Magnetic moments of Li3Ti3Co6Pd (P63/mmc)

The starting structure is that of Li4Cu6Al3 (P63/mmc), with Cu replaced by Co, Al replaced by Ti, and the Li on one of its sites replaced by Pd.

VASP relaxed the atoms and the lattice in PBE, with PBE PAW potentials (Li_sv, Ti_pv, Co, Pd), a 520 eV cutoff, Gaussian smearing of 0.1 eV and 7×7×2 k-points along the computed cell's own vectors. The spins are collinear and spin–orbit coupling is left out, so no moment has an orbital part. An atom's moment is the part within a sphere round it, so the atoms' moments needn't add up to the cell's. In a test, such moments on V to Ni lay typically 0.2 to 0.4 μB from measured ordered moments. In a test, a search of spin orders like the one below ended with antiparallel spins for three in four known antiferromagnets, and with parallel ones for seven in eight ferromagnets.

Computing times, on virtual CPUs of a shared server
Method | k-points | Work | Runs | Total CPU time
PBE (VASP) | 7×7×2 | 1 cell of 26 atoms, relaxed | 4 | 6.2 h
A total includes any relaxation, mostly from another method's geometry, and further runs for band edges, spin states, other properties or references, whose cells and meshes can differ.

The PBE formation energy is against the pure elements, each relaxed by the same method, and has no fitted corrections. In a test on known compounds, such values lay typically 0.05 eV per atom from measured enthalpies, and over 0.18 in one case of ten. It doesn't show whether the crystal is stable against other compounds.

Property | Method and value
Net spin moment of the 26-atom cell | PBE gives 10.66 μB
Formation energy | PBE gives −0.079 eV/atom
Volume | PBE gives 13.13 Å³ per atom

In PBE the state given has parallel spins, and no gap or one of under 0.1 eV. Its spins started with sizes of 2.5 μB on Co. The crystal was first relaxed from a start with parallel spins, and two other patterns of signs were then tried at that geometry. The first state is the one given. The nearest other had antiparallel spins that cancel, and lay within 1 meV per atom of Co of it, above or below. So small a difference leaves the true order open. The relaxation kept the symmetry of the atoms and their starting spins. Any distortions of under 0.02 Å were then averaged out.

The crystal is hexagonal, P63/mmc (No. 194), with a = 4.739 Å, c = 17.551 Å. These and the sites are of the conventional cell, and the computed one has 26 atoms.

Element | Site | Position | Spin moment in PBE (μB)
Li | 4f | 2/3, 1/3, 0.0188 | 0.00
Li | 2c | 1/3, 2/3, 1/4 | 0.00
Ti | 2a | 0, 0, 0 | −0.34
Ti | 4f | 2/3, 1/3, 0.1701 | 0.04
Co | 12k | 0.1699, 0.3397, 0.1158 | 0.93
Pd | 2b | 0, 0, 1/4 | 0.10